Relaxed structures: CaSiO3

The amount of Co in CaSiO3 was varied, by putting it in place of one Ca atom in cells of 40 and 20 atoms. In each cell the atoms and the lattice relaxed.

Co substituting for Ca in CaSiO3 (Pm-3m), 12.5% Co, spin-polarized, relaxed in HSE06 (doubtful: the cell's symmetry or starting geometry may have kept it from a lower structure):
{"group": "Pm-3m", "cell": {"a": 7.117}, "sites": [["Ca", "1b", 0.5, 0.5, 0.5], ["Ca", "3c", 0, 0.5, 0.5], ["Ca", "3d", 0, 0, 0.5], ["Co", "1a", 0, 0, 0], ["O", "12i", 0, 0.2481, 0.2481], ["O", "12j", 0.2493, 0.2493, 0.5], ["Si", "8g", 0.2489, 0.2489, 0.2489]]}

Co substituting for Ca in CaSiO3 (Pm-3m), 12.5% Co, spin-polarized, relaxed in PBEsol (doubtful: the cell's symmetry or starting geometry may have kept it from a lower structure):
{"group": "Pm-3m", "cell": {"a": 7.124}, "sites": [["Ca", "1b", 0.5, 0.5, 0.5], ["Ca", "3c", 0, 0.5, 0.5], ["Ca", "3d", 0, 0, 0.5], ["Co", "1a", 0, 0, 0], ["O", "12i", 0, 0.2484, 0.2484], ["O", "12j", 0.2494, 0.2494, 0.5], ["Si", "8g", 0.2488, 0.2488, 0.2488]]}

Co substituting for Ca in CaSiO3 (Pm-3m), 12.5% Co, spin-polarized, relaxed in r2SCAN (doubtful: the cell's symmetry or starting geometry may have kept it from a lower structure):
{"group": "Pm-3m", "cell": {"a": 7.124}, "sites": [["Ca", "1b", 0.5, 0.5, 0.5], ["Ca", "3c", 0, 0.5, 0.5], ["Ca", "3d", 0, 0, 0.5], ["Co", "1a", 0, 0, 0], ["O", "12i", 0, 0.2482, 0.2482], ["O", "12j", 0.2493, 0.2493, 0.5], ["Si", "8g", 0.2488, 0.2488, 0.2488]]}

Co substituting for Ca in CaSiO3 (Pm-3m), 12.5% Co, spin-polarized, relaxed in r2SCAN+rVV10 (doubtful: the cell's symmetry or starting geometry may have kept it from a lower structure):
{"group": "Pm-3m", "cell": {"a": 7.11}, "sites": [["Ca", "1b", 0.5, 0.5, 0.5], ["Ca", "3c", 0, 0.5, 0.5], ["Ca", "3d", 0, 0, 0.5], ["Co", "1a", 0, 0, 0], ["O", "12i", 0, 0.2482, 0.2482], ["O", "12j", 0.2493, 0.2493, 0.5], ["Si", "8g", 0.2489, 0.2489, 0.2489]]}

Co substituting for Ca in CaSiO3 (Pm-3m), 25% Co, spin-polarized, relaxed in HSE06 (doubtful: the cell's symmetry or starting geometry may have kept it from a lower structure):
{"group": "Im-3m", "cell": {"a": 7.099}, "sites": [["Ca", "6b", 0, 0, 0.5], ["Co", "2a", 0, 0, 0], ["O", "24h", 0, 0.2488, 0.2488], ["Si", "8c", 0.25, 0.25, 0.25]]}

Co substituting for Ca in CaSiO3 (Pm-3m), 25% Co, spin-polarized, relaxed in PBEsol (doubtful: the cell's symmetry or starting geometry may have kept it from a lower structure):
{"group": "Im-3m", "cell": {"a": 7.106}, "sites": [["Ca", "6b", 0, 0, 0.5], ["Co", "2a", 0, 0, 0], ["O", "24h", 0, 0.2491, 0.2491], ["Si", "8c", 0.25, 0.25, 0.25]]}

Co substituting for Ca in CaSiO3 (Pm-3m), 25% Co, spin-polarized, relaxed in r2SCAN (doubtful: the cell's symmetry or starting geometry may have kept it from a lower structure):
{"group": "Im-3m", "cell": {"a": 7.106}, "sites": [["Ca", "6b", 0, 0, 0.5], ["Co", "2a", 0, 0, 0], ["O", "24h", 0, 0.2489, 0.2489], ["Si", "8c", 0.25, 0.25, 0.25]]}

Co substituting for Ca in CaSiO3 (Pm-3m), 25% Co, spin-polarized, relaxed in r2SCAN+rVV10 (doubtful: the cell's symmetry or starting geometry may have kept it from a lower structure):
{"group": "Im-3m", "cell": {"a": 7.092}, "sites": [["Ca", "6b", 0, 0, 0.5], ["Co", "2a", 0, 0, 0], ["O", "24h", 0, 0.2489, 0.2489], ["Si", "8c", 0.25, 0.25, 0.25]]}
